Triclinic Ag2ZnAsSe3S from first principles

This crystal was built from Ag2ZnAsS4 (I-4) by replacing 75% of the S by Se in an ordered pattern.

VASP relaxed the cell in r2SCAN, with PBE PAW potentials (S, Zn, As, Se, Ag), a 450 eV cutoff, Gaussian smearing of 0.1 eV. A copy was also relaxed with PBEsol (VASP) and the machine-learned potential PET-MAD-S 1.6.

Computing times, on virtual CPUs of a shared Intel Xeon server
Method | k-points | One run
r2SCAN (VASP) | 10×10×10 | not given
r2SCAN (GPAW) | 10×10×10 | 29 min on 8 CPUs
PBEsol (VASP) | 10×10×10 | not given
PET-MAD-S 1.6 | n/a | under 1 s on 1 CPU
One run is the wall time to compute the 8-atom cell from scratch, at fixed geometry with those k-points, plus any analysis of its bands, orbitals and charges, which differs between methods.

The formation energy's elemental references include the S8 molecule. The density of states is a broadened average over interpolated bands, and can be 20% or more from the value at the Fermi level itself. The k-mesh alone can make changes of about 3% in the density of states, so its trend here is hardly resolved.

data_Ag2ZnAsSe3S
_symmetry_space_group_name_H-M 'P1'
_symmetry_Int_Tables_number 1
_cell_length_a 5.949
_cell_length_b 5.992
_cell_length_c 6.911
_cell_angle_alpha 64.54
_cell_angle_beta 65.17
_cell_angle_gamma 89.49
loop_
_atom_site_label
_atom_site_fract_x
_atom_site_fract_y
_atom_site_fract_z
Se1 0.1473 0.1338 0.2506
S1 0.3763 0.8432 0.751
Se2 0.6114 0.6355 0.2424
Se3 0.8691 0.3945 0.7537
Zn1 0.4974 0.5079 0.9967
As1 0.2517 0.7524 0.5065
Ag1 0.0245 0.0015 0.9845
Ag2 0.7222 0.2312 0.5146

Formation energy (eV/atom): r2SCAN gives −0.231, PBEsol gives −0.150, PET-MAD-S 1.6 gives −0.250
Volume per atom (Å³): r2SCAN gives 24.67, PBEsol gives 24.03, PET-MAD-S 1.6 gives 24.76
Bulk modulus (GPa): PET-MAD-S 1.6 gives 50
Density of states within 0.4 eV of E_F (states/eV per atom): r2SCAN gives 0.31, PBEsol gives 0.31

It has no band gap in r2SCAN.

At 0 K, PET-MAD-S 1.6 finds no imaginary vibration in a supercell of 64 atoms.